CsInCl4 (P42/nmc)

This crystal was derived from CsScCl4 (P42/nmc; itself made from CsGaH4 by substitution) by replacing Sc by In.

How was it computed?
Structure relaxed by PBEsol in the program VASP. Relaxed separately: the machine-learned potential PET-OMAD-S and PBE (Quantum ESPRESSO).

Computing times, on virtual CPUs of a shared server
Method | k-points | One run
PBEsol (VASP) | 4×4×3 | not given
PBE (Quantum ESPRESSO) | 4×4×3 | 2.1 min on 2 CPUs
PET-OMAD-S | n/a | under 1 s on 1 CPU
One run is the wall time to compute the 12-atom cell from scratch, at fixed geometry with those k-points, plus any analysis of its bands, orbitals and charges, which differs between methods.

A machine-learned potential finds that this structure, once disturbed, distorts and gains at least 12 meV per atom.

What does the calculation predict?
Property | Method and value
Band gap (eV) | PBEsol gives 3.77, PBE gives 3.75
Formation energy (eV/atom) | PBEsol gives −1.464, PET-OMAD-S gives −1.455
Volume per atom (Å³) | PBEsol gives 37.67, PET-OMAD-S gives 37.83, PBE gives 41.38
Harmonic-mean electron mass (m_e) | PBEsol gives 0.597
Harmonic-mean hole mass (m_e) | PBEsol gives 5.49

In PBEsol the gap is direct; the valence edge is mainly Cl p; the conduction edge is mainly In s and Cl p. Local-orbital PBE in the program CP2K disagrees on the harmonic-mean hole mass, giving 4.07 m_e.

What is known of its stability?
At 0 K, PET-OMAD-S finds it unstable, with imaginary vibration at the zone centre (down to 36i cm⁻¹).

Where are the atoms?
The crystal is tetragonal (P42/nmc). Its primitive cell in extended XYZ format, in Å:
12
Lattice="-7.1876 0 0 0 -7.1876 0 0 0 8.7509" pbc="T T T"
Cl 0 -5.272 7.362
Cl 0 -1.916 7.362
Cl -5.272 0 1.389
Cl -1.916 0 1.389
Cl -1.678 -3.594 2.987
Cl -5.509 -3.594 2.987
Cl -3.594 -1.678 5.764
Cl -3.594 -5.509 5.764
In 0 0 0
In -3.594 -3.594 4.375
Cs -3.594 -3.594 0
Cs 0 0 4.375

Cs has 4 Cl at 3.55 Å; In has 4 Cl at 2.37 Å.